Relaxed structures: CdHgTe2

One point defect at a time was put into CdHgTe2: Hg vacancy; Te-on-Hg antisite. The perfect cell has 32 atoms. Its lattice was held, and the atoms relaxed.

A neutral Hg vacancy in CdHgTe2 (P-4m2), 32-atom cell, relaxed in PBE (Quantum ESPRESSO):
{"group": "I-42m", "cell": {"a": 13.313, "c": 13.262}, "sites": [["Cd", "16j", 0.0052, 0.2464, 0.2464], ["Hg", "2b", 0, 0, 0.5], ["Hg", "4c", 0, 0.5, 0], ["Hg", "8i", 0.2434, 0.2434, 0.0087], ["Te", "8i", 0.1136, 0.1136, 0.1167], ["Te", "8i", 0.1258, 0.1258, 0.6266], ["Te", "16j", 0.1257, 0.3731, 0.8743]]}

A neutral Te-on-Hg antisite in CdHgTe2 (P-4m2), 32-atom cell, relaxed in PBE (Quantum ESPRESSO):
32
Lattice="9.4135 0 6.6309 0 9.4135 6.6309 -9.4135 0 6.6309" pbc="T T T"
Te 2.205 0.005 1.597
Te -2.528 0.005 1.808
Cd 2.462 2.22 3.306
Cd -2.3 2.449 3.387
Te 0.026 6.814 4.886
Te -4.645 2.26 5.026
Te 4.76 2.298 4.993
Te 0.079 2.405 4.963
Hg -0.094 0.005 6.498
Hg 4.536 0.005 6.755
Hg 0.056 4.591 6.869
Hg -4.731 0.005 6.968
Te 2.197 0.005 8.342
Te -2.427 4.738 8.252
Te 6.987 4.686 8.252
Te -2.267 0.005 8.372
Te -6.966 4.688 8.385
Te 2.447 4.736 8.385
Cd -2.344 2.425 9.92
Cd 7.07 6.998 9.92
Cd 2.462 7.203 9.937
Cd 2.473 2.336 9.973
Cd -2.3 6.975 10.018
Cd -6.94 7.087 9.973
Te 0.026 2.609 11.517
Te 0.079 7.018 11.594
Te 4.76 7.125 11.624
Te -4.645 7.163 11.656
Te -0.777 0.005 12.676
Hg -4.781 4.719 13.118
Hg 4.632 4.705 13.118
Hg 0.056 4.833 13.5
